Crystal record: Eu2GeP2 (Ibam)

The starting structure is that of K2SiP2 (Ibam), with K replaced by Eu, and Si replaced by Ge.

VASP relaxed the atoms and the lattice in PBE+U, with PBE PAW potentials (P, Ge_d, Eu), a 520 eV cutoff, Gaussian smearing of 0.1 eV, U = 6 eV on Eu f and 6×6×6 k-points along the computed cell's own vectors. The spins are collinear and spin–orbit coupling is left out, so no moment has an orbital part. An atom's moment is the part within a sphere round it, so the atoms' moments needn't add up to the cell's. In a test, a search of spin orders like the one below ended with antiparallel spins for three in four known antiferromagnets, and with parallel ones for seven in eight ferromagnets.

Computing times, on virtual CPUs of a shared server
Method | k-points | Work | Runs | Total CPU time
PBE+U (VASP) | 6×6×6 | 1 cell of 10 atoms, relaxed | 10 | 47 h
A total includes any relaxation, mostly from another method's geometry, and further runs for band edges, spin states, other properties or references, whose cells and meshes can differ.

A machine-learned potential finds that the relaxed structure, once disturbed, distorts and gains about 212 meV per atom or more. The PBE+U formation energy is against the pure elements, each relaxed by the same method, and has no fitted corrections. In a test on known compounds, such values lay typically 0.05 eV per atom from measured enthalpies, and over 0.18 in one case of ten. It doesn't show whether the crystal is stable against other compounds.

The crystal is orthorhombic, Ibam (No. 72), with a = 6.422 Å, b = 12.566 Å, c = 6.374 Å. These and the sites are of the conventional cell, and the computed one has 10 atoms.

Element | Site | Position | Spin moment in PBE+U (μB)
P | 8j | 0.2188, 0.3830, 0 | −0.04
Ge | 4b | 0, 1/2, 1/4 | 0.02
Eu | 8j | 0.1860, 0.1439, 0 | 6.75

Property | Method and value
Net spin moment of the 10-atom cell | PBE+U gives 28.61 μB
Formation energy | PBE+U gives −0.675 eV/atom
Volume | PBE+U gives 25.72 Å³ per atom

In PBE+U the state given has parallel spins, and no gap or one of under 0.1 eV. Its spins started with sizes of 7 μB on Eu. The crystal was first relaxed from a start with parallel spins, and two other patterns of signs were then tried at that geometry. The first state is the one given. The nearest other had antiparallel spins that cancel, and lay 9 meV per atom of Eu above it. So small a difference leaves the true order open. The relaxation kept the symmetry of the atoms and their starting spins. Any distortions of under 0.02 Å were then averaged out.